In4Se3S (Pm)

The starting structure is that of InSe (R3m), with 1/4 of the Se replaced by S in one ordered arrangement.

The geometry is from PBE+D3(BJ) (our DFT code, 420 eV cutoff) under symmetry constraints. Single-point runs followed with the hybrid HSE06+D3(BJ) (VASP). Values from the machine-learned potential MACE-MPA-0+D3(BJ) follow a separate relaxation.

Computing times, on virtual CPUs of a shared Intel Xeon (Granite Rapids) server
Method | k-points | One run
PBE+D3(BJ) (our DFT code) | 4×7×3 | 98 s on 1 CPU
r2SCAN+D4 (our DFT code) | 4×7×3 | 60 s on 1 CPU
HSE06+D3(BJ) (VASP) | 2×4×2 | not given
MACE-MPA-0+D3(BJ) | n/a | under 1 s on 1 CPU
One run is the wall time to compute the 8-atom cell from scratch, at fixed geometry with those k-points, plus any analysis of its bands, orbitals and charges, which differs between methods.

The formation energy's elemental references include the S8 molecule.

Property | PBE+D3(BJ) | HSE06+D3(BJ) | MACE-MPA-0+D3(BJ)
Band gap (eV) | 0.42 | 1.17 | n/a
Formation energy (eV/atom) | −0.506 | n/a | −0.524
Volume per atom (Å³) | 28.54 | n/a | 29.42
Bulk modulus (GPa) | 28 | n/a | 27

In PBE+D3(BJ) the gap is direct; the valence edge is mainly Se p and S p; the conduction edge is mainly In s and Se p. r2SCAN+D4 in our DFT code disagrees on the formation energy, giving −0.691 eV/atom.

At 0 K, PBE+D3(BJ) finds no imaginary vibration at the zone centre.

data_In4Se3S
_symmetry_space_group_name_H-M 'Pm'
_symmetry_Int_Tables_number 6
_cell_length_a 6.922
_cell_length_b 3.998
_cell_length_c 8.565
_cell_angle_alpha 90
_cell_angle_beta 105.61
_cell_angle_gamma 90
loop_
_atom_site_label
_atom_site_fract_x
_atom_site_fract_y
_atom_site_fract_z
S1 0.826 0 0.478
Se1 0.6146 0 0.8437
Se2 0.115 0.5 0.8436
Se3 0.3316 0.5 0.4967
In1 0.1093 0 0.3395
In2 0.0004 0 0.001
In3 0.6171 0.5 0.3414
In4 0.5013 0.5 0.0024